LaIBr (P-3m1)

This crystal was derived from LaIBr (P-6m2; itself made from LaBr2 by substitution) by rearranging the Br and I atoms into a pattern of space group P-3m1.

Method
Quantum ESPRESSO relaxed the cell in PBE+D3(BJ), with SPMS 1.0 norm-conserving PBE pseudopotentials, cutoffs of 40 Ry for the orbitals and 160 Ry for the density, and Gaussian smearing of 0.1 eV.

Computing times, on virtual CPUs of a shared server
Method | k-points | One run
PBE+D3(BJ) (Quantum ESPRESSO) | 10×10×1 | 3.5 min on 6 CPUs
One run is the wall time to compute the 12-atom cell from scratch, at fixed geometry with those k-points, plus any analysis of its bands, orbitals and charges, which differs between methods.

The density of states is a broadened average over interpolated bands, and can be 20% or more from the value at the Fermi level itself. The orbitals' densities at the program's own Fermi level add up to more than the PBE+D3(BJ) density of states. Two such values in three are over 10% too low, and some by half. The formation energy's elemental references include the Br2 molecule and the I2 molecule. The k-mesh alone can make changes of about 3% in the density of states, so its trend here is hardly resolved.

Structure
data_LaIBr
_symmetry_space_group_name_H-M 'P-3m1'
_symmetry_Int_Tables_number 164
_cell_length_a 4.169
_cell_length_b 4.169
_cell_length_c 28.594
_cell_angle_alpha 90
_cell_angle_beta 90
_cell_angle_gamma 120
loop_
_atom_site_label
_atom_site_fract_x
_atom_site_fract_y
_atom_site_fract_z
Br1 0.6667 0.3333 0.052
I1 0.3333 0.6667 0.4424
I2 0.6667 0.3333 0.1921
Br2 0.3333 0.6667 0.3021
La1 0 0 0.1175
La2 0 0 0.3677

Properties
Formation energy (eV/atom): PBE+D3(BJ) gives −1.827
Volume per atom (Å³): PBE+D3(BJ) gives 35.87
Density of states within 0.4 eV of E_F (states/eV per atom): PBE+D3(BJ) gives 0.88

It has no band gap in PBE+D3(BJ), and the states at the Fermi level are mainly La d.